Relaxed structures: Sb2Se2Te

One point defect at a time was put into a sheet of Sb2Se2Te: Sb vacancy (next to 3 Se and 3 Te); Te-on-Sb antisite (next to 3 Se and 3 Te); Se-on-Te antisite. The perfect cell has 35 atoms. Its lattice was held, and the atoms relaxed.

A sheet of Sb2Se2Te, relaxed in LDA (VASP):
35
Lattice="10.1338 -3.5104 0 -2.0268 10.5313 0 0 0 19.9442" pbc="T T F"
Se 8.107 -2.34 6.526
Se 2.027 1.17 6.526
Se 6.08 1.17 6.526
Se 0 4.681 6.526
Se 4.054 4.681 6.526
Se 8.107 4.681 6.526
Se 2.027 8.191 6.526
Sb 6.08 -1.17 8.017
Sb 0 2.34 8.017
Sb 4.053 2.34 8.017
Sb 8.107 2.34 8.017
Sb 2.027 5.851 8.017
Sb 6.08 5.851 8.017
Sb 0 9.361 8.017
Se 0 0 9.841
Se 4.053 0 9.841
Se 8.107 0 9.841
Se 2.027 3.51 9.841
Se 6.08 3.51 9.841
Se 0 7.021 9.841
Se 4.054 7.021 9.841
Sb 8.107 -2.34 11.643
Sb 2.027 1.17 11.643
Sb 6.08 1.17 11.643
Sb 0 4.681 11.643
Sb 4.054 4.681 11.643
Sb 8.107 4.681 11.643
Sb 2.027 8.191 11.643
Te 6.08 -1.17 13.427
Te 0 2.34 13.427
Te 4.053 2.34 13.427
Te 8.107 2.34 13.427
Te 2.027 5.851 13.427
Te 6.08 5.851 13.427
Te 0 9.361 13.427

A neutral Sb vacancy (next to 3 Se and 3 Te) in a sheet of Sb2Se2Te, 35-atom cell, relaxed in LDA (VASP):
34
Lattice="10.1338 -3.5104 0 -2.0268 10.5313 0 0 0 19.9442" pbc="T T F"
Se 8.192 -2.368 6.55
Se 2.027 1.17 6.535
Se 3.987 4.62 6.55
Se 2.008 8.279 6.55
Se 6.06 1.244 6.555
Se -0.053 4.626 6.555
Se 8.181 4.662 6.555
Sb -0.02 2.316 8.033
Sb 8.107 2.34 8.045
Sb 4.043 2.37 8.033
Sb 0.031 9.356 8.033
Sb 6.001 -1.132 8.1
Sb 2.034 5.763 8.1
Sb 6.153 5.901 8.1
Se 4.094 -0.032 9.831
Se 2.034 3.561 9.831
Se 4.054 7.021 9.819
Se 8.06 7.002 9.831
Se 8.11 -0.013 9.87
Se 6.067 3.514 9.87
Se 0.01 7.03 9.87
Sb 8.2 -2.359 11.663
Sb 6.029 1.183 11.686
Sb 0.015 4.63 11.686
Sb 3.991 4.609 11.663
Sb 8.143 4.718 11.686
Sb 1.996 8.281 11.663
Te 0.313 2.154 13.189
Te 3.736 2.162 13.189
Te 0.005 9.725 13.189
Te 6.074 -1.155 13.419
Te 8.107 2.34 13.433
Te 2.016 5.838 13.419
Te 6.097 5.848 13.419

A neutral Te-on-Sb antisite (next to 3 Se and 3 Te) in a sheet of Sb2Se2Te, 35-atom cell, relaxed in LDA (VASP):
35
Lattice="10.1338 -3.5104 0 -2.0268 10.5313 0 0 0 19.9442" pbc="T T F"
Se 2.027 1.17 6.54
Se 6.067 1.182 6.542
Se -0.003 4.663 6.542
Se 8.124 4.687 6.542
Se 8.108 -2.34 6.552
Se 4.053 4.679 6.552
Se 2.026 8.192 6.552
Sb 6.072 -1.16 8.026
Sb -0.005 2.341 8.009
Sb 4.056 2.344 8.009
Sb 8.107 2.34 8.028
Sb 2.022 5.838 8.026
Sb 6.093 5.853 8.026
Sb 0.002 9.357 8.009
Se 8.103 -0.002 9.841
Se 6.08 3.515 9.841
Se 0.004 7.019 9.841
Se 4.054 7.021 9.838
Se 4.069 -0.001 9.86
Se 2.02 3.524 9.86
Se 8.098 7.009 9.86
Sb 8.094 -2.345 11.629
Te 2.027 1.17 11.609
Sb 6.1 1.165 11.63
Sb -0.005 4.701 11.63
Sb 4.055 4.694 11.629
Sb 8.092 4.666 11.63
Sb 2.038 8.182 11.629
Te 6.084 -1.167 13.421
Te -0.007 2.347 13.399
Te 4.063 2.343 13.399
Te 8.107 2.34 13.442
Te 6.081 5.846 13.421
Te 2.022 5.852 13.421
Te -0.002 9.352 13.399

A neutral Se-on-Te antisite in a sheet of Sb2Se2Te, 35-atom cell, relaxed in LDA (VASP):
35
Lattice="10.1338 -3.5104 0 -2.0268 10.5313 0 0 0 19.9442" pbc="T T F"
Se 8.105 -2.336 6.531
Se 2.024 1.167 6.531
Se 6.086 1.172 6.531
Se 0.004 4.68 6.531
Se 4.052 4.674 6.531
Se 8.102 4.685 6.531
Se 2.027 8.191 6.525
Sb 6.079 -1.174 8.025
Sb 0 2.34 8.019
Sb 4.061 2.339 8.024
Sb 8.105 2.347 8.024
Sb 6.075 5.845 8.024
Sb 2.023 5.854 8.025
Sb 0.004 9.363 8.025
Se 8.096 0.008 9.842
Se 2.039 3.517 9.842
Se 6.08 3.51 9.847
Se 8.106 7.007 9.842
Se 4.039 -0.002 9.856
Se 0.009 7.009 9.856
Se 4.059 7.035 9.856
Sb 8.14 -2.321 11.641
Sb 1.994 1.189 11.641
Sb 0 4.643 11.641
Sb 6.067 1.17 11.663
Sb 4.06 4.693 11.663
Sb 8.114 4.669 11.663
Sb 2.027 8.191 11.659
Se 0 2.34 13.17
Te 6.098 -1.168 13.438
Te 4.031 2.349 13.438
Te 8.11 2.316 13.438
Te 2.019 5.834 13.438
Te 6.099 5.866 13.438
Te -0.01 9.376 13.438
